Cu6BSn2 (Fm-3m)

This crystal was modelled from Ni6BSn2 (Fm-3m) by replacing Ni by Cu.

How was it computed?
Structure relaxed by r2SCAN in our DFT code. Relaxed separately: the hybrid HSE06 (our DFT code) and PBEsol (our DFT code).

Computing times, on virtual CPUs of a shared AMD EPYC server
Method | k-points | One run
r2SCAN (our DFT code) | 8×8×8 | 32 s on 1 CPU
r2SCAN (VASP) | 8×8×8 | not given
PBEsol (our DFT code) | 8×8×8 | 20 s on 1 CPU
r2SCAN+rVV10 (our DFT code) | 8×8×8 | 26 s on 1 CPU
HSE06 (our DFT code) | 8×8×8 | 32 s on 12 CPUs
HSE12 (our DFT code) | 8×8×8 | 31 s on 12 CPUs
One run is the wall time to compute the 9-atom cell from scratch, at fixed geometry with those k-points, plus any analysis of its bands, orbitals and charges, which differs between methods.

A machine-learned potential finds that this structure, once disturbed, distorts and gains at least 29 meV per atom. HSE06 tends to make a metal's bands too wide and its moments too large, so a GGA is often nearer to measurement. The density of states is a broadened average over interpolated bands, and can be 20% or more from the value at the Fermi level itself.

Where are the atoms?
The crystal is cubic (Fm-3m). Its primitive cell in POSCAR format:
Cu6BSn2
1.0
0 3.945 3.945
3.945 0 3.945
3.945 3.945 0
B Cu Sn
1 6 2
Direct
0 0 0
0.7381 0.2619 0.2619
0.2619 0.7381 0.7381
0.2619 0.7381 0.2619
0.7381 0.2619 0.7381
0.2619 0.2619 0.7381
0.7381 0.7381 0.2619
0.25 0.25 0.25
0.75 0.75 0.75

What does the calculation predict?
Formation energy (eV/atom): r2SCAN gives 0.228, HSE06 gives 0.207, PBEsol gives 0.164
Volume per atom (Å³): r2SCAN gives 13.64, HSE06 gives 14.03, PBEsol gives 13.42
Density of states at E_F (states/eV per atom): r2SCAN gives 0.33, HSE06 gives 0.28, PBEsol gives 0.34
Highest phonon at Γ (cm⁻¹): HSE06 gives 493, PBEsol gives 519

It has no band gap in r2SCAN. It has none in HSE06 or HSE12 either. With 10×10×10 k-points in place of 8×8×8, r2SCAN gives a density of states at E_F of 0.40 states/eV per atom. Local-orbital BLYP in the program SIESTA disagrees on the volume per atom, giving 15.06 Å³.

What is known of its stability?
At 0 K, PBEsol finds it unstable against strain. In r2SCAN it is unstable against its elements.